Relaxed structures: InAl3SbAs3

In InAl3SbAs3, every Sb atom was replaced by N, P or Bi. Each began in the structure of InAl3SbAs3, and the atoms and the lattice relaxed within its symmetry.

InAl3As3N (Pm), relaxed in r2SCAN:
{"group": "Pm", "cell": {"a": 6.264, "b": 3.828, "c": 6.754, "beta": 90.03}, "sites": [["Al", "1a", 0.5278, 0, 0.1156], ["Al", "1a", 0.9323, 0, 0.8302], ["Al", "1b", 0.5258, 0.5, 0.7152], ["As", "1a", 0.142, 0, 0.1251], ["As", "1b", 0.1238, 0.5, 0.6986], ["As", "1b", 0.6051, 0.5, 0.3382], ["In", "1b", 0.0176, 0.5, 0.3379], ["N", "1a", 0.626, 0, 0.8391]]}

InAl3As3N (Pm), relaxed in PBEsol:
{"group": "Pm", "cell": {"a": 6.252, "b": 3.797, "c": 6.759, "beta": 90.17}, "sites": [["Al", "1a", 0.5304, 0, 0.1144], ["Al", "1a", 0.9297, 0, 0.828], ["Al", "1b", 0.5292, 0.5, 0.7196], ["As", "1a", 0.1424, 0, 0.1221], ["As", "1b", 0.1259, 0.5, 0.699], ["As", "1b", 0.6028, 0.5, 0.3405], ["In", "1b", 0.0163, 0.5, 0.3392], ["N", "1a", 0.6237, 0, 0.8373]]}

InAl3As3N (Pm), relaxed in HSE06:
{"group": "Pm", "cell": {"a": 6.255, "b": 3.83, "c": 6.746, "beta": 90.1}, "sites": [["Al", "1a", 0.5285, 0, 0.1155], ["Al", "1a", 0.9314, 0, 0.8299], ["Al", "1b", 0.5257, 0.5, 0.7159], ["As", "1a", 0.1419, 0, 0.1251], ["As", "1b", 0.1234, 0.5, 0.6987], ["As", "1b", 0.6055, 0.5, 0.3386], ["In", "1b", 0.0186, 0.5, 0.3374], ["N", "1a", 0.6254, 0, 0.8389]]}

InAl3As3P (Pm), relaxed in r2SCAN:
{"group": "Pm", "cell": {"a": 6.645, "b": 4.038, "c": 7.01, "beta": 90.07}, "sites": [["Al", "1a", 0.5045, 0, 0.8441], ["Al", "1a", 0.99, 0, 0.1678], ["Al", "1b", 0.5038, 0.5, 0.3229], ["As", "1a", 0.1368, 0, 0.8528], ["As", "1b", 0.1308, 0.5, 0.3147], ["As", "1b", 0.6059, 0.5, 0.6648], ["In", "1b", 0.0004, 0.5, 0.6643], ["P", "1a", 0.6282, 0, 0.1686]]}

InAl3As3P (Pm), relaxed in HSE06:
{"group": "Pm", "cell": {"a": 6.641, "b": 4.04, "c": 7.013, "beta": 90.07}, "sites": [["Al", "1a", 0.5048, 0, 0.8443], ["Al", "1a", 0.9898, 0, 0.1678], ["Al", "1b", 0.504, 0.5, 0.3227], ["As", "1a", 0.1365, 0, 0.8525], ["As", "1b", 0.1304, 0.5, 0.3149], ["As", "1b", 0.6062, 0.5, 0.6647], ["In", "1b", 0.0008, 0.5, 0.6645], ["P", "1a", 0.6279, 0, 0.1686]]}

InAl3BiAs3 (Pm), relaxed in PBEsol:
{"group": "Pm", "cell": {"a": 6.901, "b": 4.181, "c": 7.249, "beta": 90.03}, "sites": [["Al", "1a", 0.0302, 0, 0.8334], ["Al", "1a", 0.4888, 0, 0.1818], ["Al", "1b", 0.4888, 0.5, 0.6508], ["As", "1a", 0.1316, 0, 0.1596], ["As", "1b", 0.1323, 0.5, 0.6737], ["As", "1b", 0.604, 0.5, 0.3317], ["Bi", "1a", 0.636, 0, 0.8352], ["In", "1b", 0.9887, 0.5, 0.3337]]}

InAl3BiAs3 (Pm), relaxed in HSE06:
{"group": "Pm", "cell": {"a": 6.911, "b": 4.189, "c": 7.264, "beta": 90.01}, "sites": [["Al", "1a", 0.0291, 0, 0.8336], ["Al", "1a", 0.489, 0, 0.181], ["Al", "1b", 0.4891, 0.5, 0.6514], ["As", "1a", 0.1319, 0, 0.1591], ["As", "1b", 0.1325, 0.5, 0.6743], ["As", "1b", 0.6039, 0.5, 0.3321], ["Bi", "1a", 0.6354, 0, 0.8348], ["In", "1b", 0.9895, 0.5, 0.3337]]}
